Relaxed structures from a DFT study of Gd on Al's site in Al2O3 (R-3c); neutral

They can include metastable forms, forms that only their symmetry keeps from distorting, and reference structures, such as a clean host or a free molecule. Many lattices were held, and may come from another functional.

A supercell with the defect (31 Al, 1 Gd and 48 O atoms), relaxed in r2SCAN:
80
Lattice="-4.7539 -8.2341 0 -9.5079 0 0 -4.7539 -2.7447 -8.6536" pbc="T T T"
Al -14.264 -8.234 -8.411
Al -9.512 -8.144 -8.441
Al -11.807 -4.16 -8.441
Al -7.209 -4.163 -8.441
O -8.415 -9.282 -7.591
O -11.148 -8.373 -7.558
O -8.757 -6.699 -7.585
O -10.935 -5.536 -7.586
O -6.19 -5.465 -7.558
O -13.339 -4.542 -7.59
O -8.836 -4.23 -7.585
O -11.19 -2.625 -7.558
O -6.773 -2.643 -7.591
O -13.427 -9.571 -7.549
O -15.841 -8.289 -7.549
O -13.525 -6.84 -7.548
Gd -4.756 -2.747 -7.138
Al -11.878 -6.879 -6.725
Al -7.122 -6.846 -6.724
Al -9.529 -2.743 -6.724
Al -16.596 -9.55 -6.214
Al -11.958 -9.596 -6.214
Al -14.237 -5.557 -6.214
Al -9.51 -5.489 -6.25
O -14.98 -9.713 -5.375
O -10.315 -9.686 -5.355
O -12.626 -8.117 -5.375
O -7.851 -8.097 -5.379
O -15.185 -6.875 -5.374
O -10.425 -6.866 -5.408
O -12.596 -5.624 -5.378
O -7.859 -5.595 -5.408
O -5.474 -4.09 -5.356
O -10.245 -4.008 -5.409
O -12.74 -2.694 -5.355
O -8.082 -2.75 -5.378
Al -9.521 -8.237 -4.569
Al -11.884 -4.107 -4.569
Al -7.125 -4.125 -4.569
Al -14.264 -8.234 -4.54
Al -4.756 -2.744 -4.158
Al -11.885 -6.854 -4.074
Al -7.14 -6.864 -4.074
Al -9.504 -2.749 -4.074
O -8.585 -4.132 -3.25
O -3.822 -4.098 -3.259
O -6.394 -2.876 -3.259
O -4.051 -1.258 -3.259
O -10.994 -8.22 -3.206
O -6.209 -8.233 -3.216
O -13.536 -6.975 -3.215
O -8.796 -6.968 -3.249
O -11.148 -5.365 -3.25
O -6.402 -5.408 -3.206
O -11.133 -2.836 -3.205
O -8.784 -1.257 -3.216
Al -9.51 -5.489 -2.407
Al -4.727 -5.469 -2.422
Al -7.13 -1.407 -2.422
Al -2.41 -1.357 -2.422
Al -14.263 -8.234 -1.913
Al -9.533 -8.229 -1.946
Al -11.871 -4.099 -1.946
Al -7.125 -4.139 -1.947
O -7.894 -8.355 -1.132
O -10.242 -6.745 -1.088
O -12.797 -5.456 -1.132
O -8.057 -5.495 -1.087
O -10.23 -4.229 -1.088
O -5.477 -4.23 -1.092
O -7.837 -2.66 -1.133
O -3.11 -2.628 -1.091
O -5.68 -1.378 -1.091
O -12.655 -8.336 -0.982
O -5.473 -6.793 -0.982
O -10.399 -1.342 -0.981
Al -7.204 -6.872 -0.239
Al -11.86 -6.794 -0.238
Al -9.464 -2.802 -0.238
Al -4.755 -2.745 -0.244

A supercell with the defect (63 Al, 1 Gd and 96 O atoms), relaxed in r2SCAN:
160
Lattice="9.5079 -5.4894 -4.3268 0 10.9788 -4.3268 9.5079 5.4894 4.3268" pbc="T T T"
Gd 9.508 5.489 -7.137
Al 9.527 2.68 -6.217
Al 7.065 6.877 -6.217
Al 11.931 6.911 -6.217
O 8.782 -1.474 -5.412
O 8.576 1.351 -5.402
O 11.178 2.614 -5.393
O 8.786 4.147 -5.357
O 6.183 5.481 -5.393
O 11.031 5.536 -5.357
O 8.706 6.785 -5.357
O 13.558 6.752 -5.402
O 15.902 8.343 -5.412
O 6.389 8.365 -5.402
O 11.163 8.373 -5.393
O 3.84 9.6 -5.412
Al 9.521 0.023 -4.561
Al 7.136 4.105 -4.56
Al 11.893 4.127 -4.56
Al 4.767 8.211 -4.561
Al 9.495 8.236 -4.56
Al 14.235 8.234 -4.561
Al 9.506 -2.647 -4.114
Al 7.126 1.369 -4.08
Al 11.893 1.38 -4.088
Al 4.756 5.478 -4.088
Al 9.508 5.489 -4.144
Al 14.268 5.487 -4.08
Al 2.463 9.559 -4.114
Al 7.13 9.613 -4.08
Al 11.874 9.61 -4.088
Al 16.555 9.556 -4.114
O 10.613 -3.792 -3.269
O 10.241 -1.202 -3.252
O 12.811 0.009 -3.25
O 3.11 5.369 -3.25
O 3.346 8.2 -3.252
O 0.917 9.173 -3.269
O 14.936 9.47 -3.252
O 12.603 11.09 -3.25
O 16.993 11.087 -3.269
O 7.863 -2.871 -3.237
O 5.479 -1.247 -3.245
O 8.048 -0.001 -3.243
O 5.476 1.262 -3.246
O 10.235 1.284 -3.248
O 7.849 2.84 -3.224
O 12.618 2.861 -3.244
O 5.677 4.11 -3.244
O 10.436 4.128 -3.243
O 15.185 4.112 -3.246
O 7.865 5.366 -3.243
O 12.632 5.378 -3.224
O 17.356 5.369 -3.245
O 5.503 6.962 -3.248
O 10.222 6.974 -3.243
O 14.992 6.971 -3.243
O 12.786 8.222 -3.248
O 17.57 8.245 -3.237
O 8.043 8.251 -3.224
O 5.483 9.498 -3.243
O 10.229 9.497 -3.244
O 3.09 11.094 -3.237
O 7.862 11.095 -3.246
O 5.688 12.347 -3.245
Al 7.132 -1.37 -2.4
Al 11.892 -1.362 -2.41
Al 4.756 2.748 -2.408
Al 14.258 2.745 -2.408
Al 9.51 2.761 -2.408
Al 2.382 6.85 -2.41
Al 7.144 6.852 -2.408
Al 11.869 6.855 -2.408
Al 16.636 6.862 -2.4
Al 4.756 10.976 -2.4
Al 9.509 10.975 -2.408
Al 14.249 10.98 -2.41
Al 4.758 0.002 -1.928
Al 9.508 0.015 -1.921
Al 14.244 0.006 -1.943
Al 2.392 4.13 -1.943
Al 7.137 4.117 -1.926
Al 11.882 4.123 -1.926
Al 16.635 4.12 -1.928
Al 4.766 8.227 -1.921
Al 9.504 8.229 -1.926
Al 14.249 8.227 -1.921
Al 7.13 12.347 -1.928
Al 11.888 12.332 -1.943
O 8.585 -1.364 -1.081
O 13.338 -1.361 -1.078
O 6.402 -0.107 -1.081
O 11.155 -0.099 -1.087
O 15.881 -0.116 -1.128
O 4.041 1.487 -1.086
O 8.78 1.49 -1.076
O 13.523 1.493 -1.097
O 6.221 2.745 -1.076
O 1.467 2.773 -1.128
O 10.959 2.755 -1.081
O 15.707 2.756 -1.086
O 4.039 4.01 -1.097
O 8.78 4.009 -1.072
O 13.528 4.016 -1.076
O 1.66 5.597 -1.078
O 6.413 5.6 -1.081
O 11.154 5.599 -1.072
O 15.907 5.598 -1.081
O 3.845 6.857 -1.087
O 8.59 6.86 -1.072
O 13.335 6.859 -1.076
O 6.408 8.12 -1.076
O 11.15 8.114 -1.081
O 15.904 8.117 -1.081
O 4.034 9.715 -1.081
O 8.774 9.708 -1.076
O 13.524 9.71 -1.087
O 6.214 10.977 -1.081
O 10.961 10.965 -1.097
O 8.775 12.225 -1.086
O 13.525 12.232 -1.078
O 11.176 13.811 -1.128
O 1.613 -0.1 -0.993
O 18.296 1.447 -0.993
O 8.614 15.121 -0.993
Al 11.879 1.377 -0.252
Al 4.761 5.492 -0.252
Al 11.884 9.599 -0.252
Al 2.421 1.443 -0.24
Al 7.138 1.369 -0.241
Al 16.555 1.375 -0.24
Al 9.508 5.489 -0.242
Al 14.262 5.497 -0.241
Al 7.124 9.602 -0.241
Al 9.547 13.65 -0.24
Al 9.507 2.745 0.24
Al 4.799 2.761 0.235
Al 14.225 2.776 0.235
Al 7.131 6.862 0.24
Al 11.885 6.861 0.24
Al 9.499 10.931 0.235
O 10.421 1.367 1.072
O 15.088 1.441 1.1
O 7.866 2.648 1.103
O 12.592 2.639 1.062
O 3.212 2.681 1.1
O 5.497 4.244 1.062
O 10.228 4.232 1.1
O 8.059 5.494 1.1
O 12.79 5.489 1.103
O 10.236 6.742 1.1
O 5.481 6.76 1.072
O 7.868 8.332 1.103
O 12.621 8.341 1.072
O 10.434 9.585 1.062
O 10.224 12.346 1.1
Al 7.118 4.133 1.916
Al 11.877 4.098 1.916
Al 9.528 8.237 1.916
Al 9.508 5.489 2.4

A supercell with the defect (31 Al, 1 Gd and 48 O atoms), relaxed in HSE06:
80
Lattice="-4.7509 -8.2288 0 -9.5018 0 0 -4.7509 -2.7429 -8.6486" pbc="T T T"
Al -14.254 -8.229 -8.408
Al -9.504 -8.14 -8.439
Al -11.799 -4.156 -8.44
Al -7.202 -4.16 -8.44
O -8.413 -9.286 -7.592
O -11.139 -8.367 -7.557
O -8.75 -6.696 -7.585
O -10.927 -5.531 -7.585
O -6.186 -5.462 -7.557
O -13.335 -4.531 -7.591
O -8.828 -4.227 -7.584
O -11.181 -2.624 -7.558
O -6.757 -2.64 -7.592
O -13.414 -9.566 -7.548
O -15.832 -8.286 -7.548
O -13.516 -6.833 -7.548
Gd -4.751 -2.745 -7.117
Al -11.869 -6.874 -6.726
Al -7.117 -6.842 -6.726
Al -9.521 -2.742 -6.726
Al -11.949 -9.589 -6.214
Al -16.583 -9.544 -6.214
Al -14.228 -5.554 -6.214
Al -9.502 -5.486 -6.249
O -14.969 -9.707 -5.376
O -10.306 -9.681 -5.356
O -12.616 -8.111 -5.376
O -7.846 -8.093 -5.38
O -15.174 -6.871 -5.375
O -10.418 -6.862 -5.409
O -12.587 -5.62 -5.38
O -7.852 -5.592 -5.409
O -5.468 -4.087 -5.356
O -10.237 -4.005 -5.409
O -12.732 -2.693 -5.356
O -8.074 -2.749 -5.38
Al -9.514 -8.232 -4.571
Al -11.875 -4.104 -4.571
Al -7.119 -4.123 -4.571
Al -14.253 -8.229 -4.542
Al -4.751 -2.743 -4.154
Al -7.134 -6.86 -4.075
Al -11.876 -6.849 -4.075
Al -9.496 -2.748 -4.075
O -8.789 -6.964 -3.251
O -11.139 -5.361 -3.252
O -8.578 -4.129 -3.252
O -3.818 -4.096 -3.26
O -6.389 -2.874 -3.26
O -4.046 -1.256 -3.261
O -10.984 -8.215 -3.209
O -6.203 -8.228 -3.218
O -13.526 -6.971 -3.218
O -6.397 -5.403 -3.209
O -11.124 -2.835 -3.208
O -8.777 -1.256 -3.219
Al -9.502 -5.486 -2.41
Al -4.723 -5.467 -2.425
Al -7.124 -1.404 -2.425
Al -2.406 -1.356 -2.425
Al -14.253 -8.229 -1.914
Al -9.525 -8.223 -1.948
Al -11.862 -4.097 -1.947
Al -7.12 -4.136 -1.948
O -7.887 -8.349 -1.135
O -10.234 -6.741 -1.09
O -12.788 -5.453 -1.135
O -8.05 -5.492 -1.09
O -10.222 -4.227 -1.09
O -5.471 -4.228 -1.095
O -7.831 -2.658 -1.136
O -3.106 -2.626 -1.094
O -5.675 -1.377 -1.094
O -12.643 -8.332 -0.99
O -5.468 -6.786 -0.99
O -10.393 -1.342 -0.988
Al -7.196 -6.868 -0.244
Al -11.853 -6.792 -0.244
Al -9.457 -2.798 -0.244
Al -4.751 -2.743 -0.248

A supercell with the defect (31 Al, 1 Gd and 48 O atoms), relaxed in PBEsol:
80
Lattice="-4.7727 -8.2666 0 -9.5455 0 0 -4.7727 -2.7555 -8.6721" pbc="T T T"
Al -9.549 -8.178 -8.459
Al -11.853 -4.174 -8.459
Al -7.234 -4.18 -8.459
Al -14.319 -8.267 -8.431
O -13.473 -9.609 -7.569
O -8.449 -9.322 -7.604
O -11.192 -8.407 -7.579
O -15.904 -8.326 -7.569
O -13.58 -6.863 -7.568
O -8.791 -6.724 -7.605
O -10.976 -5.558 -7.606
O -6.211 -5.488 -7.579
O -13.392 -4.557 -7.604
O -8.87 -4.248 -7.605
O -6.794 -2.653 -7.605
O -11.233 -2.633 -7.579
Gd -4.773 -2.758 -7.153
Al -11.925 -6.905 -6.746
Al -7.149 -6.875 -6.746
Al -9.563 -2.753 -6.746
Al -9.546 -5.511 -6.264
Al -16.662 -9.59 -6.228
Al -12.001 -9.634 -6.228
Al -14.293 -5.577 -6.228
O -15.037 -9.754 -5.39
O -10.35 -9.729 -5.376
O -12.673 -8.147 -5.391
O -7.88 -8.128 -5.394
O -15.246 -6.902 -5.39
O -10.467 -6.894 -5.423
O -12.644 -5.648 -5.393
O -7.887 -5.619 -5.424
O -5.492 -4.101 -5.376
O -10.283 -4.022 -5.424
O -8.114 -2.761 -5.393
O -12.795 -2.707 -5.376
Al -14.318 -8.267 -4.557
Al -9.557 -8.271 -4.587
Al -11.931 -4.122 -4.587
Al -7.15 -4.141 -4.587
Al -4.773 -2.755 -4.17
Al -11.93 -6.881 -4.084
Al -7.167 -6.891 -4.084
Al -9.54 -2.761 -4.084
O -8.831 -6.997 -3.26
O -11.192 -5.384 -3.261
O -8.615 -4.148 -3.261
O -3.834 -4.114 -3.271
O -6.418 -2.888 -3.27
O -4.066 -1.261 -3.271
O -11.033 -8.253 -3.218
O -6.229 -8.265 -3.226
O -13.589 -7.005 -3.226
O -6.427 -5.427 -3.218
O -11.176 -2.848 -3.217
O -8.819 -1.26 -3.226
Al -9.546 -5.511 -2.42
Al -4.745 -5.492 -2.433
Al -7.157 -1.411 -2.433
Al -2.417 -1.363 -2.434
Al -9.567 -8.261 -1.951
Al -7.153 -4.154 -1.951
Al -11.917 -4.117 -1.951
Al -14.318 -8.266 -1.917
O -7.921 -8.39 -1.136
O -10.279 -6.771 -1.094
O -12.85 -5.479 -1.136
O -8.089 -5.517 -1.094
O -10.269 -4.248 -1.094
O -5.496 -4.248 -1.099
O -7.867 -2.667 -1.137
O -3.12 -2.638 -1.099
O -5.702 -1.383 -1.099
O -12.703 -8.371 -0.988
O -5.492 -6.819 -0.987
O -10.441 -1.347 -0.986
Al -4.773 -2.756 -0.252
Al -7.23 -6.899 -0.244
Al -11.907 -6.823 -0.244
Al -9.5 -2.812 -0.244
